Relaxed structures: Ba2ZrFeO6

In Ba2ZrFeO6, every Ba atom was replaced by Ca or Sr. Each began in the structure of Ba2ZrFeO6, and the atoms and the lattice relaxed within its symmetry.

Ba2ZrFeO6 (Fm-3m), spin-polarized, relaxed in MS-B86bl (VASP) (doubtful):
{"group": "Fm-3m", "cell": {"a": 8.087}, "sites": [["Ba", "8c", 0.25, 0.25, 0.25], ["Fe", "4a", 0, 0, 0], ["O", "24e", 0, 0, 0.2391], ["Zr", "4b", 0, 0, 0.5]]}

Ca2ZrFeO6 (Fm-3m), spin-polarized, unstable to distortion according to a learned potential, relaxed in r2SCAN (our DFT code):
{"group": "Fm-3m", "cell": {"a": 7.866}, "sites": [["Ca", "8c", 0.25, 0.25, 0.25], ["Fe", "4a", 0, 0, 0], ["O", "24e", 0, 0, 0.2407], ["Zr", "4b", 0, 0, 0.5]]}

Ca2ZrFeO6 (Fm-3m), spin-polarized, unstable to distortion according to a learned potential, relaxed in PBEsol (our DFT code) (doubtful):
{"group": "Fm-3m", "cell": {"a": 7.733}, "sites": [["Ca", "8c", 0.25, 0.25, 0.25], ["Fe", "4a", 0, 0, 0], ["O", "24e", 0, 0, 0.2373], ["Zr", "4b", 0, 0, 0.5]]}

Ca2ZrFeO6 (Fm-3m), spin-polarized, unstable to distortion according to a learned potential, relaxed in MS-B86bl (VASP) (doubtful):
{"group": "Fm-3m", "cell": {"a": 7.833}, "sites": [["Ca", "8c", 0.25, 0.25, 0.25], ["Fe", "4a", 0, 0, 0], ["O", "24e", 0, 0, 0.2381], ["Zr", "4b", 0, 0, 0.5]]}

Sr2ZrFeO6 (Fm-3m), spin-polarized, unstable to distortion according to a learned potential, relaxed in r2SCAN (our DFT code):
{"group": "Fm-3m", "cell": {"a": 7.967}, "sites": [["Fe", "4a", 0, 0, 0], ["O", "24e", 0, 0, 0.2413], ["Sr", "8c", 0.25, 0.25, 0.25], ["Zr", "4b", 0, 0, 0.5]]}

Sr2ZrFeO6 (Fm-3m), spin-polarized, unstable to distortion according to a learned potential, relaxed in MS-B86bl (VASP) (doubtful):
{"group": "Fm-3m", "cell": {"a": 7.939}, "sites": [["Fe", "4a", 0, 0, 0], ["O", "24e", 0, 0, 0.2386], ["Sr", "8c", 0.25, 0.25, 0.25], ["Zr", "4b", 0, 0, 0.5]]}

Ca2ZrFeO6 (Fm-3m), held on the lattice of Ba2ZrFeO6, spin-polarized, relaxed in r2SCAN (our DFT code):
{"group": "Fm-3m", "cell": {"a": 8.13}, "sites": [["Ca", "8c", 0.25, 0.25, 0.25], ["Fe", "4a", 0, 0, 0], ["O", "24e", 0, 0, 0.2419], ["Zr", "4b", 0, 0, 0.5]]}

Ca2ZrFeO6 (Fm-3m), held on the lattice of Ba2ZrFeO6, spin-polarized, relaxed in PBEsol (our DFT code) (doubtful):
{"group": "Fm-3m", "cell": {"a": 7.98}, "sites": [["Ca", "8c", 0.25, 0.25, 0.25], ["Fe", "4a", 0, 0, 0], ["O", "24e", 0, 0, 0.2379], ["Zr", "4b", 0, 0, 0.5]]}

Ca2ZrFeO6 (Fm-3m), held on the lattice of Ba2ZrFeO6, spin-polarized, relaxed in MS-B86bl (VASP) (doubtful):
{"group": "Fm-3m", "cell": {"a": 8.087}, "sites": [["Ca", "8c", 0.25, 0.25, 0.25], ["Fe", "4a", 0, 0, 0], ["O", "24e", 0, 0, 0.2388], ["Zr", "4b", 0, 0, 0.5]]}

Ca2ZrFeO6 (Fm-3m), held on the lattice of Ba2ZrFeO6, spin-polarized, relaxed in HSE06 (our DFT code):
{"group": "Fm-3m", "cell": {"a": 8.121}, "sites": [["Ca", "8c", 0.25, 0.25, 0.25], ["Fe", "4a", 0, 0, 0], ["O", "24e", 0, 0, 0.2428], ["Zr", "4b", 0, 0, 0.5]]}
